Crystal record: ScVNb2O8 (C222)

This crystal was modelled from AlNbO4 (I-4m2; itself made from SnO2 by substitution) by replacing 50% of the Al by Sc in an ordered pattern, then replacing Al by V.

How was it computed?
r2SCAN: meta-GGA DFT (VASP), gave the structure
PBEsol: plane-wave DFT (VASP), relaxed for itself
PET-OMat-S: machine-learned potential, relaxed for itself

Computing times, on virtual CPUs of a shared Intel Xeon server
Method | k-points | One run
r2SCAN (VASP) | 5×6×6 | not given
r2SCAN (GPAW) | 5×6×6 | 8.5 min on 8 CPUs
PBEsol (VASP) | 5×6×6 | not given
MS2 (VASP) | 5×6×6 | not given
HSE06 (VASP) | 3×4×4 | not given
PET-OMat-S | n/a | under 1 s on 1 CPU
One run is the wall time to compute the 12-atom cell from scratch, at fixed geometry with those k-points, plus any analysis of its bands, orbitals and charges, which differs between methods.

r2SCAN tends to overstate a metal's moments. r2SCAN often misses the gap of magnetic compounds like this one. The density of states is a broadened average over interpolated bands, and can be 20% or more from the value at the Fermi level itself. The spins were started parallel, and another order may lie lower.

Where are the atoms?
The crystal is orthorhombic (C222). Its primitive cell in extended XYZ format, in Å:
12
Lattice="0 5.5391 0 5.5683 0 0 -2.7842 0 -4.9403" pbc="T T T"
O 2.769 5.495 -2.969
O 0.015 2.814 -2.969
O -1.392 1.385 -4.624
O 1.392 4.154 -4.557
O 2.769 2.814 -1.972
O 0.015 5.495 -1.972
O 4.176 1.385 -0.316
O 1.392 4.154 -0.383
Sc -1.392 1.385 -2.47
V 1.392 4.154 -2.47
Nb 0 5.532 0
Nb 2.784 2.776 0

What does the calculation predict?
Formation energy (eV/atom): r2SCAN gives −3.071, PBEsol gives −2.846
Spin moment per atom (μB): r2SCAN gives 0.16, PBEsol gives 0.14
Volume per atom (Å³): r2SCAN gives 12.70, PBEsol gives 12.45, PET-OMat-S gives 13.27
Density of states within 0.4 eV of E_F (states/eV per atom): r2SCAN gives 0.22, PBEsol gives 0.37

It has no band gap in r2SCAN, and the states at the Fermi level are mainly V d.

What is known of its stability?
At 0 K, PET-OMat-S finds almost no stiffness against one strain.